Crystal record: Na2SrV4 (Ima2)

The starting structure is that of Na2BaSi4 (Ima2), with Si replaced by V, and Ba replaced by Sr.

Method
VASP relaxed the atoms and the lattice in PBE, with PBE PAW potentials (Na_pv, V_pv, Sr_sv), a 520 eV cutoff, Gaussian smearing of 0.1 eV and 4×4×4 k-points along the computed cell's own vectors. The spins are collinear and spin–orbit coupling is left out, so no moment has an orbital part. An atom's moment is the part within a sphere round it, so the atoms' moments needn't add up to the cell's. In a test, such moments on V to Ni lay typically 0.2 to 0.4 μB from measured ordered moments. In a test, a search of spin orders like the one below ended with antiparallel spins for three in four known antiferromagnets, and with parallel ones for seven in eight ferromagnets.

Computing times, on virtual CPUs of a shared Intel Xeon server
Method | k-points | Work | Runs | Total CPU time
PBE (VASP) | 4×4×4 | 1 cell of 28 atoms, relaxed | 9 | 46 h
A total includes any relaxation, mostly from another method's geometry, and further runs for band edges, spin states, other properties or references, whose cells and meshes can differ.

A machine-learned potential finds that the relaxed structure, once disturbed, distorts and gains about 214 meV per atom or more. The atoms moved far, or the cell changed much in shape, as it relaxed. So its bonds may not be those of the starting structure. The PBE formation energy is against the pure elements, each relaxed by the same method, and has no fitted corrections. In a test on known compounds, such values lay typically 0.05 eV per atom from measured enthalpies, and over 0.18 in one case of ten.

Structure
The crystal is orthorhombic (Ima2). Its 28-atom cell in JSON:
{"lattice_angstrom": [[-6.2299, 8.9085, 3.322], [6.2299, -8.9085, 3.322], [6.2299, 8.9085, -3.322]], "species": ["Na", "Na", "Na", "Na", "Na", "Na", "Na", "Na", "V", "V", "V", "V", "V", "V", "V", "V", "V", "V", "V", "V", "V", "V", "V", "V", "Sr", "Sr", "Sr", "Sr"], "fractional": [[0.3346, 0.8346, 0.5], [0.3346, 0.3346, 0.0], [0.9054, 0.1191, 0.8385], [0.2806, 0.6191, 0.7138], [0.05, 0.5352, 0.0147], [0.5205, 0.0352, 0.9853], [0.2806, 0.0668, 0.1615], [0.9054, 0.5668, 0.2862], [0.1081, 0.3174, 0.2907], [0.5148, 0.7309, 0.4397], [0.2911, 0.2309, 0.716], [0.2911, 0.0751, 0.5603], [0.4747, 0.7542, 0.0552], [0.2744, 0.5541, 0.2203], [0.6807, 0.9149, 0.2658], [0.8394, 0.1764, 0.163], [0.3338, 0.0541, 0.7797], [0.649, 0.4149, 0.7342], [0.0134, 0.6764, 0.837], [0.4747, 0.9195, 0.2206], [0.6989, 0.4195, 0.9448], [0.5148, 0.5751, 0.284], [0.6989, 0.2542, 0.7794], [0.0267, 0.8174, 0.7093], [0.8458, 0.8458, 0.0], [0.0482, 0.1019, 0.4463], [0.6556, 0.6019, 0.5537], [0.8458, 0.3458, 0.5]]}

Spin moments in μB, in the same order of atoms:
PBE: 0.00 0.00 0.00 0.00 0.00 0.00 0.00 0.00 −0.63 −0.02 0.02 0.02 −0.09 0.24 −0.28 1.11 −0.24 0.28 −1.11 −0.09 0.09 −0.02 0.09 0.64 0.00 −0.01 0.01 0.00

Results
Net spin moment of the 28-atom cell: PBE gives 0.00 μB
Formation energy: PBE gives 0.750 eV/atom
Volume: PBE gives 26.34 Å³ per atom

In PBE the state given has antiparallel spins that cancel, and no gap or one of under 0.1 eV. Its spins started with sizes of 2.5 μB on some of the V. The crystal was first relaxed from a start with parallel spins, and two other patterns of signs were then tried at that geometry. The lower lay 1 meV per atom of V below the first state, so it was relaxed in its turn and is the one given. The first had antiparallel spins that don't cancel, with a net moment of 0.96 μB for this cell. So small a difference leaves the true order open. The relaxation kept the symmetry of the atoms and their starting spins. Any distortions of under 0.02 Å were then averaged out.

As the formation energy is positive, the crystal is unstable against its elements in this method.